Trigonal MgCd2Cu3O6 from first principles

MgCd2Cu3O6 was modelled from MgCd2Zn3O6 (P3m1; itself made from ZnO by substitution) by replacing Zn by Cu.

PBE: plane-wave DFT (VASP), gave the structure
MACE-MPA-0: machine-learned potential, relaxed for itself

Computing times, on virtual CPUs of a shared server
Method | k-points | One run
PBE (VASP) | 11×11×2 | 4.3 min on 6 CPUs
MACE-MPA-0 | n/a | under 1 s on 1 CPU
One run is the wall time to compute the 12-atom cell from scratch, at fixed geometry with those k-points, plus any analysis of its bands, orbitals and charges, which differs between methods.

A machine-learned potential finds that this structure, once disturbed, distorts and gains at least 6 meV per atom. The density of states is a broadened average over interpolated bands, and can be 20% or more from the value at the Fermi level itself. PBE often misses the gap of magnetic compounds like this one. The spins were started parallel, and another order may lie lower.

data_MgCd2Cu3O6
_symmetry_space_group_name_H-M 'P3m1'
_symmetry_Int_Tables_number 156
_cell_length_a 3.52
_cell_length_b 3.52
_cell_length_c 14.685
_cell_angle_alpha 90
_cell_angle_beta 90
_cell_angle_gamma 120
loop_
_atom_site_label
_atom_site_fract_x
_atom_site_fract_y
_atom_site_fract_z
O1 0.6667 0.3333 0.2963
O2 0.3333 0.6667 0.133
O3 0.6667 0.3333 0.6622
O4 0.3333 0.6667 0.5104
O5 0.6667 0.3333 0.9261
O6 0.3333 0.6667 0.7919
Mg1 0.3333 0.6667 0.6538
Cu1 0.6667 0.3333 0.1561
Cu2 0.6667 0.3333 0.5087
Cu3 0.6667 0.3333 0.7972
Cd1 0.3333 0.6667 0.98
Cd2 0.3333 0.6667 0.3449

Property | Method and value
Formation energy (eV/atom) | PBE gives −0.942
Spin moment per atom (μB) | PBE gives 0.02
Volume per atom (Å³) | PBE gives 13.13, MACE-MPA-0 gives 13.06
Density of states within 0.4 eV of E_F (states/eV per atom) | PBE gives 0.57

It has no band gap in PBE, and the states at the Fermi level are mainly Cu d and O p.

At 0 K, MACE-MPA-0 finds almost no stiffness against one strain.